Relaxed structures: Hg3ZnTe4

The amount of Cu in Hg3ZnTe4 was varied, by putting it in place of one Hg atom (site 2 of 2) in cells of 32 and 16 atoms. In each cell the atoms and the lattice relaxed.

Hg3ZnTe4 (P-4m2), relaxed in LDA (GPAW):
{"group": "P-4m2", "cell": {"a": 4.458, "c": 12.679}, "sites": [["Hg", "1c", 0.5, 0.5, 0.5], ["Hg", "2e", 0, 0, 0.2398], ["Te", "2g", 0, 0.5, 0.1091], ["Te", "2g", 0, 0.5, 0.6301], ["Zn", "1b", 0.5, 0.5, 0]]}

Hg3ZnTe4 (P-4m2), relaxed in r2SCAN+rVV10 (VASP):
{"group": "P-4m2", "cell": {"a": 4.534, "c": 12.915}, "sites": [["Hg", "1c", 0.5, 0.5, 0.5], ["Hg", "2e", 0, 0, 0.24], ["Te", "2g", 0, 0.5, 0.1093], ["Te", "2g", 0, 0.5, 0.63], ["Zn", "1b", 0.5, 0.5, 0]]}

Hg3ZnTe4 (P-4m2), relaxed in PBEsol (SIESTA):
{"group": "P-4m2", "cell": {"a": 4.542, "c": 12.897}, "sites": [["Hg", "1c", 0.5, 0.5, 0.5], ["Hg", "2e", 0, 0, 0.2411], ["Te", "2g", 0, 0.5, 0.1113], ["Te", "2g", 0, 0.5, 0.6293], ["Zn", "1b", 0.5, 0.5, 0]]}

Cu substituting for Hg (site 2 of 2) in Hg3ZnTe4 (P-4m2), 8.33% Cu, relaxed in LDA (GPAW):
{"group": "I-4m2", "cell": {"a": 8.809, "c": 25.324}, "sites": [["Cu", "2c", 0, 0.5, 0.25], ["Hg", "2d", 0, 0.5, 0.75], ["Hg", "4e", 0, 0, 0.2467], ["Hg", "16j", 0.2414, 0.2524, 0.1224], ["Te", "8i", 0, 0.2472, 0.9431], ["Te", "8i", 0, 0.2477, 0.6851], ["Te", "8i", 0, 0.2519, 0.4456], ["Te", "8i", 0, 0.2703, 0.1913], ["Zn", "2a", 0, 0, 0], ["Zn", "2b", 0, 0, 0.5], ["Zn", "4f", 0, 0.5, 0.5023]]}

Cu substituting for Hg (site 2 of 2) in Hg3ZnTe4 (P-4m2), 8.33% Cu, relaxed in r2SCAN+rVV10 (VASP):
{"group": "I-4m2", "cell": {"a": 8.954, "c": 25.802}, "sites": [["Cu", "2c", 0, 0.5, 0.25], ["Hg", "2d", 0, 0.5, 0.75], ["Hg", "4e", 0, 0, 0.2462], ["Hg", "16j", 0.2413, 0.2524, 0.1225], ["Te", "8i", 0, 0.2472, 0.943], ["Te", "8i", 0, 0.2475, 0.6852], ["Te", "8i", 0, 0.252, 0.4456], ["Te", "8i", 0, 0.2702, 0.1912], ["Zn", "2a", 0, 0, 0], ["Zn", "2b", 0, 0, 0.5], ["Zn", "4f", 0, 0.5, 0.5024]]}

Cu substituting for Hg (site 2 of 2) in Hg3ZnTe4 (P-4m2), 8.33% Cu, relaxed in PBEsol (SIESTA):
{"group": "I-4m2", "cell": {"a": 8.977, "c": 25.802}, "sites": [["Cu", "2c", 0, 0.5, 0.25], ["Hg", "2d", 0, 0.5, 0.75], ["Hg", "4e", 0, 0, 0.2479], ["Hg", "16j", 0.2419, 0.253, 0.1228], ["Te", "8i", 0, 0.2472, 0.9421], ["Te", "8i", 0, 0.2485, 0.6852], ["Te", "8i", 0, 0.2519, 0.4447], ["Te", "8i", 0, 0.2676, 0.1912], ["Zn", "2a", 0, 0, 0], ["Zn", "2b", 0, 0, 0.5], ["Zn", "4f", 0, 0.5, 0.5024]]}

Cu substituting for Hg (site 2 of 2) in Hg3ZnTe4 (P-4m2), 16.7% Cu, relaxed in LDA (GPAW):
{"group": "I-42m", "cell": {"a": 6.166, "c": 25.233}, "sites": [["Cu", "2a", 0, 0, 0], ["Hg", "2b", 0, 0, 0.5], ["Hg", "8h", 0, 0.5, 0.1254], ["Te", "8i", 0.2313, 0.2313, 0.9414], ["Te", "8i", 0.2475, 0.2475, 0.6934], ["Zn", "4e", 0, 0, 0.2486]]}

Cu substituting for Hg (site 2 of 2) in Hg3ZnTe4 (P-4m2), 16.7% Cu, relaxed in r2SCAN+rVV10 (VASP):
{"group": "I-42m", "cell": {"a": 6.27, "c": 25.719}, "sites": [["Cu", "2a", 0, 0, 0], ["Hg", "2b", 0, 0, 0.5], ["Hg", "8h", 0, 0.5, 0.1253], ["Te", "8i", 0.2315, 0.2315, 0.9413], ["Te", "8i", 0.248, 0.248, 0.6934], ["Zn", "4e", 0, 0, 0.2491]]}

Cu substituting for Hg (site 2 of 2) in Hg3ZnTe4 (P-4m2), 16.7% Cu, relaxed in PBEsol (SIESTA):
{"group": "I-42m", "cell": {"a": 6.288, "c": 25.765}, "sites": [["Cu", "2a", 0, 0, 0], ["Hg", "2b", 0, 0, 0.5], ["Hg", "8h", 0, 0.5, 0.1252], ["Te", "8i", 0.2331, 0.2331, 0.9411], ["Te", "8i", 0.2476, 0.2476, 0.6926], ["Zn", "4e", 0, 0, 0.2487]]}
